Relaxed structures: LaGaSe2

In LaGaSe2, every Ga atom was replaced by Al or In. Each began in the structure of LaGaSe2, and the atoms and the lattice relaxed within its symmetry.

LaGaSe2 (Pmn21), relaxed in TM (VASP):
{"group": "Pmn2_1", "cell": {"a": 4.291, "b": 7.732, "c": 5.863}, "sites": [["Ga", "2a", 0, 0.6923, 0.8797], ["La", "2a", 0, 0.2064, 0.0016], ["Se", "2a", 0, 0.0772, 0.502], ["Se", "2a", 0, 0.5644, 0.2665]]}

LaGaSe2 (Pmn21), relaxed in LDA (CP2K):
{"group": "Pmn2_1", "cell": {"a": 4.234, "b": 7.668, "c": 5.812}, "sites": [["Ga", "2a", 0, 0.6892, 0.8777], ["La", "2a", 0, 0.2057, 0.002], ["Se", "2a", 0, 0.0767, 0.5024], ["Se", "2a", 0, 0.5642, 0.2677]]}

LaAlSe2 (Pmn21), relaxed in r2SCAN (our DFT code):
{"group": "Pmn2_1", "cell": {"a": 4.164, "b": 7.875, "c": 5.986}, "sites": [["Al", "2a", 0, 0.6969, 0.8914], ["La", "2a", 0, 0.209, 0.0007], ["Se", "2a", 0, 0.0895, 0.5], ["Se", "2a", 0, 0.5612, 0.2577]]}

LaAlSe2 (Pmn21), relaxed in TM (VASP):
{"group": "Pmn2_1", "cell": {"a": 4.097, "b": 7.774, "c": 5.938}, "sites": [["Al", "2a", 0, 0.6852, 0.8832], ["La", "2a", 0, 0.2032, 0.0019], ["Se", "2a", 0, 0.0945, 0.5029], ["Se", "2a", 0, 0.5565, 0.2617]]}

LaAlSe2 (Pmn21), relaxed in LDA (CP2K):
{"group": "Pmn2_1", "cell": {"a": 4.068, "b": 7.719, "c": 5.881}, "sites": [["Al", "2a", 0, 0.6851, 0.8832], ["La", "2a", 0, 0.2036, 0.0007], ["Se", "2a", 0, 0.0916, 0.5023], ["Se", "2a", 0, 0.5571, 0.2636]]}

LaInSe2 (Pmn21), relaxed in r2SCAN (our DFT code):
{"group": "Pmn2_1", "cell": {"a": 4.421, "b": 8.044, "c": 6.089}, "sites": [["In", "2a", 0, 0.6836, 0.8739], ["La", "2a", 0, 0.1963, 0.9926], ["Se", "2a", 0, 0.0685, 0.4997], ["Se", "2a", 0, 0.5737, 0.2837]]}

LaInSe2 (Pmn21), relaxed in TM (VASP):
{"group": "Pmn2_1", "cell": {"a": 4.415, "b": 7.882, "c": 6.015}, "sites": [["In", "2a", 0, 0.6911, 0.8737], ["La", "2a", 0, 0.2022, 0.9932], ["Se", "2a", 0, 0.0687, 0.5002], ["Se", "2a", 0, 0.5675, 0.2827]]}

LaInSe2 (Pmn21), relaxed in LDA (CP2K):
{"group": "Pmn2_1", "cell": {"a": 4.362, "b": 7.825, "c": 5.959}, "sites": [["In", "2a", 0, 0.6876, 0.8715], ["La", "2a", 0, 0.2006, 0.9937], ["Se", "2a", 0, 0.0687, 0.5004], ["Se", "2a", 0, 0.5689, 0.2842]]}
